Trigonal AlPSe3 from first principles

AlPSe3 was derived from FePSe3 (R-3) by replacing Fe by Al.

Method
VASP relaxed the cell in r2SCAN+rVV10, with PBE PAW potentials (Al, P, Se), a 450 eV cutoff, Gaussian smearing of 0.1 eV. A copy was also relaxed with rev-vdW-DF2 (VASP).

Computing times, on virtual CPUs of a shared Intel Xeon server
Method | k-points | One run
r2SCAN+rVV10 (VASP) | 6×6×6 | 2.8 min on 16 CPUs
rev-vdW-DF2 (VASP) | 6×6×6 | 2.9 min on 6 CPUs
One run is the wall time to compute the 10-atom cell from scratch, at fixed geometry with those k-points, plus any analysis of its bands, orbitals and charges, which differs between methods.

A machine-learned potential finds that this structure, once disturbed, distorts and gains at least 128 meV per atom. The formation energy's elemental references include orthorhombic P. The density of states is a broadened average over interpolated bands, and can be 20% or more from the value at the Fermi level itself.

Structure
The crystal is trigonal (R-3). Its primitive cell in POSCAR format:
AlPSe3
1.0
3.1896 1.8415 6.3647
-3.1896 1.8415 6.3647
0 -3.683 6.3647
P Al Se
2 2 6
Direct
0.4402 0.4402 0.4402
0.5598 0.5598 0.5598
0.1661 0.1661 0.1661
0.8339 0.8339 0.8339
0.7838 0.0508 0.4201
0.0508 0.4201 0.7838
0.4201 0.7838 0.0508
0.2162 0.9492 0.5799
0.9492 0.5799 0.2162
0.5799 0.2162 0.9492

Properties
Method | Formation energy (eV/atom) | Volume per atom (Å³) | Density of states at E_F (states/eV per atom)
r2SCAN+rVV10 | −0.381 | 22.43 | 0.54
rev-vdW-DF2 | −0.338 | 22.52 | 0.55

It has no band gap in r2SCAN+rVV10, and the states at the Fermi level are mainly Se p.